Trigonal Hf3ZrIn2C2 from first principles

The starting structure is a calculated one from the Open Quantum Materials Database.

Method
Structure relaxed by r2SCAN in our DFT code. Relaxed separately: PBEsol (our DFT code).

Computing times, on virtual CPUs of a shared AMD EPYC server
Method | k-points | One run
r2SCAN (our DFT code) | 12×12×3 | 1.7 min on 1 CPU
PBEsol (our DFT code) | 12×12×3 | 56 s on 1 CPU
MS-B86bl (VASP) | 12×12×3 | not given
SCAN (GPAW) | 12×12×3 | not given
HSE06 (our DFT code) | 10×10×3 | 53 s on 8 CPUs
One run is the wall time to compute the 8-atom cell from scratch, at fixed geometry with those k-points, plus any analysis of its bands, orbitals and charges, which differs between methods.

The formation energy's elemental references include diamond-cubic C. The resistivity is only the part that phonons cause in a perfect, ordered crystal, by the Boltzmann equation with harmonic phonons and no thermal expansion. In tests, half of 74 compounds measured 1.1 to 2 times r2SCAN's value, or 1.2 to 2.1 times PBEsol's, in part from their defects. A quarter measured more, carbides often several times as much, and a few about a third less than was computed. Spin-orbit coupling is left out, and can matter with Hf: in tests with Ta, W, Re, Ir and Pt, leaving it out put the resistivity 4 to 36% low. The mean over directions is the inverse of the mean conductivity, and is near a polycrystal's value.

Structure
The crystal is trigonal (P3m1). Its primitive cell in POSCAR format:
Hf3ZrIn2C2
1.0
3.3257 0 0
-1.6629 2.8802 0
0 0 14.8587
C Zr In Hf
2 1 2 3
Direct
0.6667 0.3333 0.4166
0.6667 0.3333 0.9208
0.3333 0.6667 0.8352
0 0 0.6657
0.3333 0.6667 0.1682
0 0 0.0009
0 0 0.3349
0.3333 0.6667 0.4984

Stability
At 0 K, r2SCAN finds no imaginary vibration in a supercell of 400 atoms.

Properties
Property | Method and value
Formation energy (eV/atom) | r2SCAN gives −0.852, PBEsol gives −0.778
Volume per atom (Å³) | r2SCAN gives 17.79, PBEsol gives 17.39
Resistivity from phonons at 300 K (mean over directions), in μΩ cm | r2SCAN gives 13.3, PBEsol gives 12.7
Bulk modulus (GPa) | PBEsol gives 137

It has no band gap in r2SCAN, and the states at the Fermi level are mainly Hf d and Zr d. It has none in HSE06 either.